Orthorhombic LuVSi2 from first principles

The starting structure is that of LuMnGe2 (Cmmm), with Mn replaced by V, and Ge replaced by Si.

Method
VASP relaxed the atoms and the lattice in PBE, with PBE PAW potentials (Si, V_pv, Lu_3), a 520 eV cutoff, Gaussian smearing of 0.1 eV and 5×5×3 k-points along the computed cell's own vectors. The spins are collinear and spin–orbit coupling is left out, so no moment has an orbital part. An atom's moment is the part within a sphere round it, so the atoms' moments needn't add up to the cell's. In a test, such moments on V to Ni lay typically 0.2 to 0.4 μB from measured ordered moments. In a test, a search of spin orders like the one below ended with antiparallel spins for three in four known antiferromagnets, and with parallel ones for seven in eight ferromagnets.

Computing times, on virtual CPUs of a shared Intel Xeon server
Method | k-points | Work | Runs | Total CPU time
PBE (VASP) | 5×5×3 | 1 cell of 24 atoms, relaxed | 5 | 6.4 h
A total includes any relaxation, mostly from another method's geometry, and further runs for band edges, spin states, other properties or references, whose cells and meshes can differ.

The PBE formation energy is against the pure elements, each relaxed by the same method, and has no fitted corrections. In a test on known compounds, such values lay typically 0.05 eV per atom from measured enthalpies, and over 0.18 in one case of ten. It doesn't show whether the crystal is stable against other compounds.

Structure
The crystal is orthorhombic, Cmmm (No. 65), with a = 5.358 Å, b = 18.384 Å, c = 8.191 Å. These and the sites are of the conventional cell, and the computed one has 24 atoms.

Element | Site | Position | Spin moment in PBE (μB)
Si | 4j | 0, 0.2046, 1/2 | 0.00
Si | 8n | 0, 0.3631, 0.1508 | −0.01
Si | 4g | 0.2335, 0, 0 | −0.01
Si | 4h | 0.2309, 0, 1/2 | −0.02
Si | 4i | 0, 0.2216, 0 | 0.00
V | 8m | 1/4, 1/4, 0.2535 | −0.02
V | 4l | 0, 1/2, 0.2499 | 0.87
Lu | 8n | 0, 0.0934, 0.2487 | −0.01
Lu | 4j | 0, 0.3622, 1/2 | −0.03

Results
Net spin moment of the 24-atom cell: PBE gives 1.67 μB
Formation energy: PBE gives −0.563 eV/atom
Volume: PBE gives 16.81 Å³ per atom

In PBE the state given has parallel spins, and no gap or one of under 0.1 eV. Its spins started with sizes of 2.5 μB on V. The crystal was first relaxed from a start with parallel spins, and one other pattern of signs was then tried at that geometry. The first state is the one given. The other had no atom with a moment of 0.1 μB or more, with a net moment of 0.00 μB for this cell, and lay 6 meV per atom of V above it. So small a difference leaves the true order open. The relaxation kept the symmetry of the atoms and their starting spins. Any distortions of under 0.02 Å were then averaged out.